Relaxed structures: In2GaAlO6

In In2GaAlO6, one In atom in 6 was replaced by Cd or Pb. All runs used one cell of 30 atoms, in which the atoms and the lattice relaxed.

Cd substituting for In in In2GaAlO6 (P-6m2), 1 in 6, relaxed in PBEsol (Quantum ESPRESSO):
{"group": "P31m", "cell": {"a": 5.711, "c": 11.979}, "sites": [["Al", "3c", 0, 0.3321, 0.5007], ["Cd", "1a", 0, 0, 0.2527], ["Ga", "3c", 0, 0.667, 0.0002], ["In", "1a", 0, 0, 0.7447], ["In", "2b", "1/3", "2/3", 0.2542], ["In", "2b", "1/3", "2/3", 0.748], ["O", "1a", 0, 0, 0.0004], ["O", "1a", 0, 0, 0.5015], ["O", "2b", "1/3", "2/3", 0.5031], ["O", "2b", "1/3", "2/3", 0.9941], ["O", "3c", 0, 0.335, 0.6572], ["O", "3c", 0, 0.3444, 0.3463], ["O", "3c", 0, 0.6533, 0.1623], ["O", "3c", 0, 0.669, 0.834]]}
